Relaxed structures: In5GaN6

One point defect at a time was put into In5GaN6: N vacancy (site 3 of 4); In vacancy (site 1 of 3); Ga-on-In antisite (site 1 of 3). The perfect cell has 24 atoms. Its lattice was held, and the atoms relaxed.

In5GaN6 (R3), relaxed in PBEsol (VASP):
{"group": "R3", "cell": {"a": 6.025, "c": 16.867}, "sites": [["Ga", "3a", 0, 0, 0.4993], ["In", "3a", 0, 0, 0.1636], ["In", "3a", 0, 0, 0.8367], ["In", "9b", 0.0069, 0.6735, 0.333], ["N", "3a", 0, 0, 0.0359], ["N", "3a", 0, 0, 0.382], ["N", "3a", 0, 0, 0.7103], ["N", "9b", 0.0259, 0.6712, 0.2043]]}

A neutral N vacancy (site 3 of 4) in In5GaN6 (R3), 24-atom cell, relaxed in r2SCAN (VASP):
23
Lattice="-3.0224 5.235 0 6.0449 0 0 3.0224 1.745 -11.267" pbc="T T T"
In 7.012 1.76 -11.26
In 4.063 3.517 -11.26
In 7.059 5.193 -11.26
N 6.951 1.647 -9.062
N 3.996 3.627 -9.062
N 1.143 5.196 -9.062
In 3.022 1.745 -8.501
Ga 3.022 5.235 -8.433
In 6.045 3.49 -8.331
N 3.022 1.745 -6.354
N 3.022 5.235 -6.442
In 7.03 1.791 -5.657
In 4.081 3.487 -5.657
In 0.979 5.193 -5.657
N 1.14 1.738 -3.481
N 3.958 3.379 -3.481
N 0.947 5.353 -3.481
Ga 3.022 1.745 -2.844
In 0 3.49 -2.828
In 3.022 5.235 -2.794
N 3.022 1.745 -0.853
N 0 3.49 -0.695
N 3.022 5.235 -0.62

A neutral N vacancy (site 3 of 4) in In5GaN6 (R3), 24-atom cell, relaxed in PBEsol (VASP):
23
Lattice="-3.0123 5.2175 0 6.0247 0 0 3.0123 1.7392 -11.245" pbc="T T T"
In 6.988 1.757 -11.235
In 4.052 3.504 -11.235
In 7.034 5.174 -11.235
N 6.927 1.642 -9.044
N 3.983 3.615 -9.044
N 1.139 5.178 -9.044
In 3.012 1.739 -8.484
Ga 3.012 5.218 -8.417
In 6.025 3.478 -8.307
N 3.012 5.218 -6.433
N 3.012 1.739 -6.342
In 7.003 1.788 -5.646
In 4.072 3.476 -5.646
In 0.975 5.17 -5.646
N 1.135 1.733 -3.477
N 3.946 3.368 -3.477
N 0.944 5.334 -3.477
Ga 3.012 1.739 -2.843
In 0 3.478 -2.82
In 3.012 5.218 -2.788
N 3.012 1.739 -0.858
N 0 3.478 -0.691
N 3.012 5.218 -0.621

A neutral In vacancy (site 1 of 3) in In5GaN6 (R3), 24-atom cell, spin-polarized, relaxed in r2SCAN (VASP):
23
Lattice="-3.0224 5.235 0 6.0449 0 0 3.0224 1.745 -11.267" pbc="T T T"
N 6.622 1.646 -9.161
N 4.159 3.912 -9.161
N 1.309 4.912 -9.161
In 6.045 3.49 -8.278
Ga 3.022 5.235 -8.343
N 3.022 1.745 -6.372
N 3.022 5.235 -6.411
N 6.045 3.49 -6.16
In 1.06 1.704 -5.638
In 3.968 3.465 -5.638
In 1.017 5.301 -5.638
N 1.153 1.716 -3.45
N 3.932 3.378 -3.45
N 0.96 5.376 -3.45
In 0 3.49 -2.898
Ga 3.022 1.745 -2.803
In 3.022 5.235 -2.776
N 3.022 1.745 -0.825
N 0 3.49 -0.761
N 3.022 5.235 -0.602
In 1.022 1.775 -0.009
In 4.048 3.462 -0.009
In 0.974 5.233 -0.009

A neutral In vacancy (site 1 of 3) in In5GaN6 (R3), 24-atom cell, spin-polarized, relaxed in PBEsol (VASP):
23
Lattice="-3.0123 5.2175 0 6.0247 0 0 3.0123 1.7392 -11.245" pbc="T T T"
In 6.993 1.739 -11.234
In 4.034 3.51 -11.234
In 1.022 5.186 -11.234
N 6.609 1.64 -9.148
N 4.14 3.892 -9.148
N 1.3 4.904 -9.148
Ga 3.012 5.218 -8.361
In 6.025 3.478 -8.299
N 3.012 5.218 -6.418
N 3.012 1.739 -6.268
N 6.025 3.478 -6.174
In 7.051 1.698 -5.627
In 3.97 3.479 -5.627
In 1.028 5.258 -5.627
N 1.147 1.711 -3.45
N 3.92 3.369 -3.45
N 0.957 5.356 -3.45
In 0 3.478 -2.884
Ga 3.012 1.739 -2.8
In 3.012 5.218 -2.759
N 3.012 1.739 -0.836
N 0 3.478 -0.764
N 3.012 5.218 -0.604

A neutral Ga-on-In antisite (site 1 of 3) in In5GaN6 (R3), 24-atom cell, relaxed in r2SCAN (VASP):
24
Lattice="-3.0224 5.235 0 6.0449 0 0 3.0224 1.745 -11.267" pbc="T T T"
In 7.046 1.74 -11.232
In 4.029 3.498 -11.232
In 1.015 5.232 -11.232
N 7.117 1.622 -9.032
N 3.891 3.496 -9.032
N 1.082 5.352 -9.032
Ga 3.022 1.745 -8.454
In 6.045 3.49 -8.42
Ga 3.022 5.235 -8.419
N 3.022 1.745 -6.503
N 3.022 5.235 -6.442
N 6.045 3.49 -6.264
In 1.05 1.719 -5.666
In 3.986 3.466 -5.666
In 1.009 5.285 -5.666
N 1.16 1.732 -3.476
N 3.942 3.364 -3.476
N 0.942 5.374 -3.476
In 0 3.49 -2.858
Ga 3.022 1.745 -2.788
In 3.022 5.235 -2.811
N 3.022 1.745 -0.779
N 0 3.49 -0.7
N 3.022 5.235 -0.662

A neutral Ga-on-In antisite (site 1 of 3) in In5GaN6 (R3), 24-atom cell, relaxed in PBEsol (VASP):
24
Lattice="-3.0123 5.2175 0 6.0247 0 0 3.0123 1.7392 -11.245" pbc="T T T"
In 7.022 1.736 -11.208
In 4.017 3.486 -11.208
In 1.011 5.213 -11.208
N 7.093 1.617 -9.015
N 3.878 3.484 -9.015
N 1.078 5.334 -9.015
Ga 3.012 1.739 -8.438
In 6.025 3.478 -8.404
Ga 3.012 5.218 -8.406
N 3.012 1.739 -6.492
N 3.012 5.218 -6.433
N 6.025 3.478 -6.253
In 1.046 1.713 -5.652
In 3.973 3.455 -5.652
In 1.006 5.267 -5.652
N 1.156 1.727 -3.469
N 3.929 3.353 -3.469
N 0.939 5.356 -3.469
In 0 3.478 -2.852
Ga 3.012 1.739 -2.783
In 3.012 5.218 -2.805
N 3.012 1.739 -0.781
N 0 3.478 -0.699
N 3.012 5.218 -0.661
